Relaxed structures: Na3LiFe4O8

In Na3LiFe4O8, every O atom was replaced by S or Se. Each began in the structure of Na3LiFe4O8, and the atoms and the lattice relaxed within its symmetry.

Na3LiFe4O8 (P1), spin-polarized, relaxed in PBE:
16
Lattice="5.6699 0.0328 0.0097 0.043 6.9436 0 0.0093 0.0001 5.3556" pbc="T T T"
Li 0.589 4.404 0.012
Na 3.357 6.029 0.055
O 2.204 1.108 0.395
O 5.049 2.458 0.431
O 2.37 4.069 0.835
O 5.567 6.24 0.82
Na 2.391 0.865 2.735
Fe 2.415 4.374 2.678
Fe 5.353 6.071 2.675
Na 5.261 2.728 2.765
O 3.543 5.817 3.028
O 0.698 4.628 3.366
O 0.226 0.631 3.522
O 3.108 2.886 3.527
Fe 0.401 0.883 5.354
Fe 3.236 2.621 5.357
